Relaxed structures: InGaO3

Hydrostatic pressure was applied to InGaO3. The atoms and the lattice relaxed at each pressure.

InGaO3 (I4/mcm), unstable to distortion according to a learned potential, relaxed in PBEsol (VASP):
{"group": "I4/mcm", "cell": {"a": 5.44, "c": 7.315}, "sites": [["Ga", "4c", 0, 0, 0], ["In", "4b", 0, 0.5, 0.25], ["O", "4a", 0, 0, 0.25], ["O", "8h", 0.1662, 0.3338, 0]]}

InGaO3 (I4/mcm), unstable to distortion according to a learned potential, relaxed in r2SCAN (VASP):
{"group": "I4/mcm", "cell": {"a": 5.43, "c": 7.331}, "sites": [["Ga", "4c", 0, 0, 0], ["In", "4b", 0, 0.5, 0.25], ["O", "4a", 0, 0, 0.25], ["O", "8h", 0.1666, 0.3334, 0]]}

InGaO3 (I4/mcm), at 2.5 GPa, relaxed in PBEsol (VASP):
{"group": "I4/mcm", "cell": {"a": 5.397, "c": 7.317}, "sites": [["Ga", "4c", 0, 0, 0], ["In", "4b", 0, 0.5, 0.25], ["O", "4a", 0, 0, 0.25], ["O", "8h", 0.1665, 0.3335, 0]]}

InGaO3 (I4/mcm), at 5 GPa, relaxed in PBEsol (VASP):
{"group": "I4/mcm", "cell": {"a": 5.359, "c": 7.317}, "sites": [["Ga", "4c", 0, 0, 0], ["In", "4b", 0, 0.5, 0.25], ["O", "4a", 0, 0, 0.25], ["O", "8h", 0.1668, 0.3332, 0]]}

InGaO3 (I4/mcm), at 7.5 GPa, relaxed in PBEsol (VASP):
{"group": "I4/mcm", "cell": {"a": 5.325, "c": 7.314}, "sites": [["Ga", "4c", 0, 0, 0], ["In", "4b", 0, 0.5, 0.25], ["O", "4a", 0, 0, 0.25], ["O", "8h", 0.167, 0.333, 0]]}

InGaO3 (I4/mcm), at 7.5 GPa, relaxed in r2SCAN (VASP):
{"group": "I4/mcm", "cell": {"a": 5.322, "c": 7.326}, "sites": [["Ga", "4c", 0, 0, 0], ["In", "4b", 0, 0.5, 0.25], ["O", "4a", 0, 0, 0.25], ["O", "8h", 0.1674, 0.3326, 0]]}
